Computed properties of MgAlInPbO6 (R3)

MgAlInPbO6 was built from MgIn2SnO6 (R3) by replacing 50% of the In by Al in an ordered pattern, then replacing Sn by Pb.

Structure relaxed by HSE06 in the program VASP. Relaxed separately: r2SCAN (VASP), the machine-learned potential MACE-MPA-0 and r2SCAN+rVV10 (VASP).

Computing times, on virtual CPUs of a shared AMD EPYC server
Method | k-points | One run
HSE06 (VASP) | 3×3×3 | 4.6 min on 4 CPUs
r2SCAN (VASP) | 6×6×6 | 3.7 min on 1 CPU
r2SCAN+rVV10 (VASP) | 6×6×6 | 4.2 min on 2 CPUs
MVS (VASP) | 6×6×6 | 3.2 min on 1 CPU
PBE0 (VASP) | 3×3×3 | 2.9 min on 6 CPUs
HSE06+BSE (VASP) | 6×6×6 | 15 min on 16 CPUs
MACE-MPA-0 | n/a | under 1 s on 1 CPU
One run is the wall time to compute the 10-atom cell from scratch, at fixed geometry with those k-points, plus any analysis of its bands, orbitals and charges, which differs between methods. Semilocal runs correct the energies, forces and stresses of HSE06 (VASP) for a coarse k-mesh, and a single run's time leaves them out. The time of a method with +BSE in its name includes its semilocal bands and screening, but not the run whose gap it borrows.

Spin-orbit coupling is left out of the properties listed below, though the crystal holds Pb. The HSE06 k-mesh is coarse, which can put its gap about 0.05 eV off.

Property | Method and value
Band gap (eV) | HSE06 gives 2.94, r2SCAN gives 1.83, r2SCAN+rVV10 gives 1.78
Formation energy (eV/atom) | HSE06 gives −1.973, r2SCAN gives −2.168, MACE-MPA-0 gives −2.042, r2SCAN+rVV10 gives −2.246
Volume per atom (Å³) | HSE06 gives 11.28, r2SCAN gives 11.35, MACE-MPA-0 gives 11.70, r2SCAN+rVV10 gives 11.30
Bulk modulus (GPa) | MACE-MPA-0 gives 155
Harmonic-mean electron mass (m_e) | HSE06 gives 0.282, r2SCAN gives 0.268, r2SCAN+rVV10 gives 0.266

In HSE06 the gap is indirect; the conduction edge is mainly Pb s, O p and O s. Excitons were added by the Bethe-Salpeter equation (HSE06+BSE, in VASP), on r2SCAN bands moved rigidly to the gap of HSE06. The equation's k-mesh and limited bands can put its refractive index 5% off, or 10% near the absorption edge. HSE06's gap is often 1 to 3 eV too narrow in a wide-gap crystal, and about 1 eV in a thin film, which puts the excitons too low by as much, and an index up to 15% too high. In HSE06+BSE, the mean refractive index at 589 nm is 2.22.

At 0 K, MACE-MPA-0 finds no imaginary vibration in a supercell of 80 atoms.

The crystal is trigonal, R3 (No. 146, hexagonal axes), with a = 5.262 Å, c = 14.112 Å. Its sites are O 9b (0.3020, 0.3324, 0.2700), 9b (0.2831, 0.0089, 0.1101); Mg 3a (0, 0, 0.9955); Al 3a (0, 0, 0.2068); In 3a (0, 0, 0.7099); Pb 3a (0, 0, 0.4991). Mg has 6 O at 2.09 to 2.18 Å; Al has 6 O at 1.90 to 2.00 Å; In has 6 O at 2.11 to 2.26 Å.